NbWTaSi6 (I4mm)

NbWTaSi6 was modelled from NbWMoSi6 (I4mm; itself made from WSi2 by substitution) by replacing Mo by Ta.

PBE: plane-wave DFT (VASP), gave the structure
PET-OMat-S: machine-learned potential, relaxed for itself
r2SCAN: meta-GGA DFT (VASP), relaxed for itself

Computing times, on virtual CPUs of a shared server
Method | k-points | One run
PBE (VASP) | 10×10×10 | 1.8 min on 2 CPUs
r2SCAN (VASP) | 10×10×10 | 3.9 min on 2 CPUs
PET-OMat-S | n/a | under 1 s on 1 CPU
One run is the wall time to compute the 9-atom cell from scratch, at fixed geometry with those k-points, plus any analysis of its bands, orbitals and charges, which differs between methods.

The density of states is a broadened average over interpolated bands, and can be 20% or more from the value at the Fermi level itself.

data_NbWTaSi6
_symmetry_space_group_name_H-M 'I4mm'
_symmetry_Int_Tables_number 107
_cell_length_a 3.261
_cell_length_b 3.261
_cell_length_c 24.347
_cell_angle_alpha 90
_cell_angle_beta 90
_cell_angle_gamma 90
loop_
_atom_site_label
_atom_site_fract_x
_atom_site_fract_y
_atom_site_fract_z
Si1 0 0 0.8872
Si2 0 0 0.7792
Si3 0 0 0.2243
Si4 0 0 0.1107
Si5 0 0 0.5563
Si6 0 0 0.4422
Nb1 0 0 0.668
Ta1 0 0 0.9986
W1 0 0 0.3335

Property | PBE | PET-OMat-S | r2SCAN
Formation energy (eV/atom) | −0.405 | −0.387 | −0.363
Volume per atom (Å³) | 14.38 | 14.41 | 14.17
Bulk modulus (GPa) | n/a | 183 | n/a
Density of states at E_F (states/eV per atom) | 0.23 | n/a | 0.21

It has no band gap in PBE, and the states at the Fermi level are mainly Nb d, W d and Ta d.

At 0 K, PET-OMat-S finds no imaginary vibration in a supercell of 36 atoms.